Relaxed structures: PTaO4

A uniaxial stress strained PTaO4 along [010]. Positive strain is tensile. Indices refer to the conventional cell of the ordered crystal (Cmmm). The atoms and the rest of the lattice relaxed, so that the only stress is the imposed one.

PTaO4 (Cmmm), +1% uniaxial strain along [010], relaxed in PBEsol:
{"group": "Cmmm", "cell": {"a": 6.48, "b": 6.62, "c": 2.66}, "sites": [["O", "4g", 0.1784, 0.5, 0], ["O", "4j", 0, 0.2472, 0.5], ["P", "2c", 0, 0.5, 0.5], ["Ta", "2a", 0, 0, 0]]}

PTaO4 (Cmmm), +2% uniaxial strain along [010], relaxed in PBEsol:
{"group": "Cmmm", "cell": {"a": 6.479, "b": 6.685, "c": 2.654}, "sites": [["O", "4g", 0.1782, 0.5, 0], ["O", "4j", 0, 0.2474, 0.5], ["P", "2c", 0, 0.5, 0.5], ["Ta", "2a", 0, 0, 0]]}

PTaO4 (Cmmm), +3% uniaxial strain along [010], relaxed in PBEsol:
{"group": "Cmmm", "cell": {"a": 6.478, "b": 6.751, "c": 2.649}, "sites": [["O", "4g", 0.178, 0.5, 0], ["O", "4j", 0, 0.2474, 0.5], ["P", "2c", 0, 0.5, 0.5], ["Ta", "2a", 0, 0, 0]]}

PTaO4 (Cmmm), +3% uniaxial strain along [010], other dimensions held, relaxed in PBEsol:
{"group": "Cmmm", "cell": {"a": 6.482, "b": 6.751, "c": 2.668}, "sites": [["O", "4g", 0.1781, 0.5, 0], ["O", "4j", 0, 0.2472, 0.5], ["P", "2c", 0, 0.5, 0.5], ["Ta", "2a", 0, 0, 0]]}
